Relaxed structures: MnCo2

In MnCo2, one Mn atom in 8 was replaced by Cr or Fe. All runs used one cell of 24 atoms, in which the atoms and the lattice relaxed.

MnCo2 (Fd-3m), spin-polarized, relaxed in HSE06:
{"group": "Fd-3m", "origin": 2, "cell": {"a": 6.756}, "sites": [["Co", "16c", 0, 0, 0], ["Mn", "8b", 0.125, 0.125, 0.625]]}

Cr substituting for Mn in MnCo2 (Fd-3m), 1 in 8, spin-polarized, relaxed in PBEsol:
{"group": "P-43m", "cell": {"a": 6.532}, "sites": [["Co", "4e", 0.1251, 0.1251, 0.8749], ["Co", "12i", 0.1255, 0.3753, 0.6247], ["Cr", "1b", 0.5, 0.5, 0.5], ["Mn", "3d", 0, 0, 0.5], ["Mn", "4e", 0.251, 0.251, 0.251]]}

Cr substituting for Mn in MnCo2 (Fd-3m), 1 in 8, spin-polarized, relaxed in HSE06:
{"group": "P-43m", "cell": {"a": 6.771}, "sites": [["Co", "4e", 0.1255, 0.1255, 0.8745], ["Co", "12i", 0.1248, 0.3752, 0.6248], ["Cr", "1b", 0.5, 0.5, 0.5], ["Mn", "3d", 0, 0, 0.5], ["Mn", "4e", 0.2517, 0.2517, 0.2517]]}

Cr substituting for Mn in MnCo2 (Fd-3m), 1 in 8, spin-polarized, relaxed in HSE12 (doubtful):
{"group": "P-43m", "cell": {"a": 6.832}, "sites": [["Co", "4e", 0.1268, 0.1268, 0.8732], ["Co", "12i", 0.1256, 0.3758, 0.6242], ["Cr", "1b", 0.5, 0.5, 0.5], ["Mn", "3d", 0, 0, 0.5], ["Mn", "4e", 0.2517, 0.2517, 0.2517]]}

Fe substituting for Mn in MnCo2 (Fd-3m), 1 in 8, spin-polarized, relaxed in PBEsol:
{"group": "P-43m", "cell": {"a": 6.521}, "sites": [["Co", "4e", 0.1252, 0.1252, 0.8748], ["Co", "12i", 0.1257, 0.3754, 0.6246], ["Fe", "1b", 0.5, 0.5, 0.5], ["Mn", "3d", 0, 0, 0.5], ["Mn", "4e", 0.2512, 0.2512, 0.2512]]}

Fe substituting for Mn in MnCo2 (Fd-3m), 1 in 8, spin-polarized, relaxed in HSE06:
{"group": "P-43m", "cell": {"a": 6.759}, "sites": [["Co", "4e", 0.1262, 0.1262, 0.8738], ["Co", "12i", 0.1268, 0.3766, 0.6234], ["Fe", "1b", 0.5, 0.5, 0.5], ["Mn", "3d", 0, 0, 0.5], ["Mn", "4e", 0.2524, 0.2524, 0.2524]]}
